Magnetic moments of Be3Gd2Zn3Sb3 (P-62m)

The starting structure is that of Pr2Zn6Ge3 (P-62m), with Pr replaced by Gd, Ge replaced by Sb, and the Zn on one of its sites replaced by Be.

Method
VASP relaxed the atoms and the lattice in PBE+U, with PBE PAW potentials (Be, Zn, Sb, Gd), a 520 eV cutoff, Gaussian smearing of 0.1 eV, U = 6 eV on Gd f and 3×4×4 k-points along the computed cell's own vectors. The spins are collinear and spin–orbit coupling is left out, so no moment has an orbital part. An atom's moment is the part within a sphere round it, so the atoms' moments needn't add up to the cell's. In a test, a search of spin orders like the one below ended with antiparallel spins for three in four known antiferromagnets, and with parallel ones for seven in eight ferromagnets.

Computing times, on virtual CPUs of a shared Intel Xeon server
Method | k-points | Work | Runs | Total CPU time
PBE+U (VASP) | 3×4×4 | 1 cell of 22 atoms, relaxed | 9 | 8.1 h
A total includes any relaxation, mostly from another method's geometry, and further runs for band edges, spin states, other properties or references, whose cells and meshes can differ.

A machine-learned potential finds that the relaxed structure, once disturbed, distorts and gains about 26 meV per atom or more. The PBE+U formation energy is against the pure elements, each relaxed by the same method, and has no fitted corrections. In a test on known compounds, such values lay typically 0.05 eV per atom from measured enthalpies, and over 0.18 in one case of ten. It doesn't show whether the crystal is stable against other compounds.

Structure
The crystal is hexagonal (P-62m). Its 22-atom cell in POSCAR format:
Be3Gd2Zn3Sb3
1.0
0 0 7.9525
7.9809 0 0
3.9904 6.9116 0
Be Zn Sb Gd
6 6 6 4
Direct
0 0.162 0
0 0 0.838
0 0.838 0.162
0.5 0.162 0
0.5 0 0.838
0.5 0.838 0.162
0.25 0.7845 0
0.25 0.2155 0.7845
0.25 0 0.2155
0.75 0.7845 0
0.75 0.2155 0.7845
0.75 0 0.2155
0.25 0.4169 0
0.25 0 0.5831
0.25 0.5831 0.4169
0.75 0.4169 0
0.75 0 0.5831
0.75 0.5831 0.4169
0 0.3333 0.3333
0 0.6667 0.6667
0.5 0.3333 0.3333
0.5 0.6667 0.6667

Spin moments in μB, in the same order of atoms:
PBE+U: 0.00 0.00 0.00 0.00 0.00 0.00 0.00 0.00 0.00 0.00 0.00 0.00 0.00 0.00 0.00 0.00 0.00 0.00 6.92 −6.92 −6.92 6.92

Results
Property | Method and value
Net spin moment of the 22-atom cell | PBE+U gives 0.00 μB
Formation energy | PBE+U gives −0.159 eV/atom
Volume | PBE+U gives 19.94 Å³ per atom

In PBE+U the state given has antiparallel spins that cancel, and no gap or one of under 0.1 eV. Its spins started with sizes of 7 μB on Gd. The cell was doubled to hold this order. The crystal was first relaxed from a start with parallel spins, and two other patterns of signs were then tried at that geometry. The lower lay 4 meV per atom of Gd below the first state, so it was relaxed in its turn and is the one given. The first had parallel spins, with a net moment of 28.44 μB for this cell. So small a difference leaves the true order open. The relaxation kept the symmetry of the atoms and their starting spins. Any distortions of under 0.02 Å were then averaged out.